Relaxed structures: Sb2Te3

In Sb2Te3, every Te atom was replaced by S or Se. Each began in the structure of Sb2Te3, and the atoms and the lattice relaxed within its symmetry.

Sb2S3 (Immm), unstable to distortion according to a learned potential, relaxed in PBEsol (VASP):
{"group": "Immm", "cell": {"a": 3.687, "b": 5.484, "c": 21.739}, "sites": [["S", "2b", 0, 0.5, 0.5], ["S", "2c", 0, 0, 0.5], ["S", "4i", 0, 0, 0.1073], ["S", "4i", 0, 0, 0.3068], ["Sb", "4j", 0, 0.5, 0.0951], ["Sb", "4j", 0, 0.5, 0.3048]]}

Sb2Se3 (Immm), unstable to distortion according to a learned potential, relaxed in PBEsol (VASP):
{"group": "Immm", "cell": {"a": 3.891, "b": 5.817, "c": 22.086}, "sites": [["Sb", "4j", 0, 0.5, 0.0991], ["Sb", "4j", 0, 0.5, 0.3057], ["Se", "2b", 0, 0.5, 0.5], ["Se", "2c", 0, 0, 0.5], ["Se", "4i", 0, 0, 0.1033], ["Se", "4i", 0, 0, 0.3038]]}
